Relaxed structures: CaCu5

Biaxial strain was applied to CaCu5 in the (11-20) plane. Positive strain is tensile. The atoms and the rest of the lattice relaxed, so that the only stress is the imposed one.

CaCu5 (P6/mmm), relaxed in PBEsol (Quantum ESPRESSO) (doubtful):
{"group": "P6/mmm", "cell": {"a": 5.01, "c": 3.98}, "sites": [["Ca", "1a", 0, 0, 0], ["Cu", "2c", "1/3", "2/3", 0], ["Cu", "3g", 0, 0.5, 0.5]]}

CaCu5 (P6/mmm), -0.5% biaxial strain in the (11-20) plane, relaxed in PBEsol (Quantum ESPRESSO) (doubtful):
{"group": "Cmmm", "cell": {"a": 5.041, "b": 8.634, "c": 3.96}, "sites": [["Ca", "2a", 0, 0, 0], ["Cu", "2c", 0, 0.5, 0.5], ["Cu", "4f", 0.25, 0.25, 0.5], ["Cu", "4i", 0, 0.3337, 0]]}

CaCu5 (P6/mmm), +0.5% biaxial strain in the (11-20) plane, relaxed in PBEsol (Quantum ESPRESSO) (doubtful):
{"group": "Cmmm", "cell": {"a": 4.985, "b": 8.72, "c": 4.0}, "sites": [["Ca", "2a", 0, 0, 0], ["Cu", "2c", 0, 0.5, 0.5], ["Cu", "4f", 0.25, 0.25, 0.5], ["Cu", "4i", 0, 0.3329, 0]]}

CaCu5 (P6/mmm), +1% biaxial strain in the (11-20) plane, relaxed in PBEsol (Quantum ESPRESSO) (doubtful):
{"group": "Cmmm", "cell": {"a": 4.954, "b": 8.764, "c": 4.02}, "sites": [["Ca", "2a", 0, 0, 0], ["Cu", "2c", 0, 0.5, 0.5], ["Cu", "4f", 0.25, 0.25, 0.5], ["Cu", "4i", 0, 0.3324, 0]]}

CaCu5 (P6/mmm), +1% biaxial strain in the (11-20) plane, other dimensions held, relaxed in PBEsol (Quantum ESPRESSO) (doubtful):
{"group": "Cmmm", "cell": {"a": 5.01, "b": 8.764, "c": 4.02}, "sites": [["Ca", "2a", 0, 0, 0], ["Cu", "2c", 0, 0.5, 0.5], ["Cu", "4f", 0.25, 0.25, 0.5], ["Cu", "4i", 0, 0.3329, 0]]}
